Magnetic moments of Sr2CoGa3 (P63/mmc)

The starting structure is that of Eu2IrGa3 (P63/mmc), with Ir replaced by Co, and Eu replaced by Sr.

VASP relaxed the atoms and the lattice in PBE, with PBE PAW potentials (Co, Ga_d, Sr_sv), a 520 eV cutoff, Gaussian smearing of 0.1 eV and 5×5×3 k-points along the computed cell's own vectors. The spins are collinear and spin–orbit coupling is left out, so no moment has an orbital part. An atom's moment is the part within a sphere round it, so the atoms' moments needn't add up to the cell's. In a test, such moments on V to Ni lay typically 0.2 to 0.4 μB from measured ordered moments. In a test, a search of spin orders like the one below ended with antiparallel spins for three in four known antiferromagnets, and with parallel ones for seven in eight ferromagnets.

Computing times, on virtual CPUs of a shared server
Method | k-points | Work | Runs | Total CPU time
PBE (VASP) | 5×5×3 | 1 cell of 12 atoms, relaxed | 7 | 13 h
A total includes any relaxation, mostly from another method's geometry, and further runs for band edges, spin states, other properties or references, whose cells and meshes can differ.

The PBE formation energy is against the pure elements, each relaxed by the same method, and has no fitted corrections. In a test on known compounds, such values lay typically 0.05 eV per atom from measured enthalpies, and over 0.18 in one case of ten. It doesn't show whether the crystal is stable against other compounds.

Property | Method and value
Net spin moment of the 12-atom cell | PBE gives 1.35 μB
Formation energy | PBE gives −0.282 eV/atom
Volume | PBE gives 21.76 Å³ per atom

In PBE the state given has parallel spins, and no gap or one of under 0.1 eV. Its spins started with sizes of 2.5 μB on Co. The crystal was first relaxed from a start with parallel spins, and two other patterns of signs were then tried at that geometry. The first state is the one given. The nearest other had no atom with a moment of 0.1 μB or more, with a net moment of 0.00 μB for this cell, and lay 10 meV per atom of Co above it. So small a difference leaves the true order open. The relaxation kept the symmetry of the atoms and their starting spins. Any distortions of under 0.02 Å were then averaged out.

The crystal is hexagonal, P63/mmc (No. 194), with a = 5.912 Å, c = 8.628 Å. These and the sites are of the conventional cell, and the computed one has 12 atoms.

Element | Site | Position | Spin moment in PBE (μB)
Co | 2a | 0, 0, 0 | 0.79
Ga | 6h | 0.2980, 0.1490, 1/4 | −0.01
Sr | 4f | 1/3, 2/3, 0.0491 | −0.01